Crystal record: B3V3N8 (Pm)

The starting structure is that of Si3N4 (P6_3/m), with Si replaced by equal parts of B and V in one ordered arrangement.

Method
We optimised the atoms and lattice with plane-wave PBE in VASP, keeping the symmetry. For comparison we relaxed it with the machine-learned potential PET-OMat-S+D3(BJ).

Computing times, on virtual CPUs of a shared server
Method | k-points | One run
PBE (VASP) | 4×10×4 | 6.6 min on 1 CPU
PET-OMat-S+D3(BJ) | n/a | under 1 s on 1 CPU
One run is the wall time to compute the 14-atom cell from scratch, at fixed geometry with those k-points, plus any analysis of its bands, orbitals and charges, which differs between methods.

A machine-learned potential finds that this structure, once disturbed, distorts and gains at least 104 meV per atom. In PBE, the conduction edge lies off the points of symmetry and was only roughly located, which at times puts the electron mass 10% or more off.

Structure
The crystal is monoclinic (Pm). Its primitive cell in POSCAR format:
B3V3N8
1.0
7.0021 0 0.0164
0 2.7867 0
-3.4615 0 7.0501
B N V
3 8 3
Direct
0.3693 0.5 0.2469
0.082 0 0.2925
0.7269 0.5 0.1847
0.3978 0 0.6867
0.6173 0.5 0.3192
0.0232 0 0.6367
0.2926 0.5 0.0073
0.7701 0.5 0.7519
0.2805 0 0.2799
0.9753 0.5 0.2907
0.6542 0 0.0613
0.2988 0 0.8662
0.8479 0.5 0.5472
0.664 0 0.8291

Stability
At 0 K, PET-OMat-S+D3(BJ) finds it unstable, with imaginary vibration at the zone centre (down to 100i cm⁻¹).

Properties
Band gap (eV): PBE gives 0.32
Formation energy (eV/atom): PBE gives −0.529, PET-OMat-S+D3(BJ) gives −0.581
Volume per atom (Å³): PBE gives 9.84, PET-OMat-S+D3(BJ) gives 9.60
Harmonic-mean electron mass (m_e): PBE gives 1.023

In PBE the gap is indirect; the valence edge is mainly N p and V d; the conduction edge is mainly V d. In GPAW, PBE gives a formation energy of −0.464 eV/atom.